Computed properties of NiCu3Al3 (Cm)

The starting structure is that of Al (Fm-3m), with 1/7 of the Al replaced by Ni and 3/7 of the Al replaced by Cu in one ordered arrangement.

Method
PBEsol: plane-wave DFT (VASP), gave the structure
PET-OMat-S: machine-learned potential, relaxed for itself

Computing times, on virtual CPUs of a shared server
Method | k-points | One run
PBEsol (VASP) | 11×11×5 | 3.8 min on 2 CPUs
rSCAN (VASP) | 11×11×5 | 10 min on 4 CPUs
PET-OMat-S | n/a | under 1 s on 1 CPU
One run is the wall time to compute the 7-atom cell from scratch, at fixed geometry with those k-points, plus any analysis of its bands, orbitals and charges, which differs between methods.

The density of states is a broadened average over interpolated bands, and can be 20% or more from the value at the Fermi level itself. The properties listed below are for a state with no moment on Ni. The k-mesh alone can make changes of about 3% in the density of states, so its trend here is hardly resolved.

Properties
Formation energy (eV/atom): PBEsol gives −0.312, PET-OMat-S gives −0.301
Volume per atom (Å³): PBEsol gives 12.37, PET-OMat-S gives 12.72
Bulk modulus (GPa): PET-OMat-S gives 131
Density of states at E_F (states/eV per atom): PBEsol gives 0.24

It has no band gap in PBEsol. The force field EAM has no result, as it relaxes the parent to another structure.

Stability
At 0 K, PET-OMat-S finds it unstable, with imaginary vibration in a supercell of 28 atoms (down to 41i cm⁻¹).

Structure
Monoclinic, Cm (No. 8), with a = 8.742 Å, b = 3.099 Å, c = 6.408 Å, β = 94.0°
Al 2a (0.150, 0, 0.436), 2a (0.281, 0, 0.866), 2a (0.422, 0, 0.265)
Ni 2a (0.712, 0, 0.156)
Cu 2a (0.003, 0, 0.995), 2a (0.569, 0, 0.713), 2a (0.862, 0, 0.569)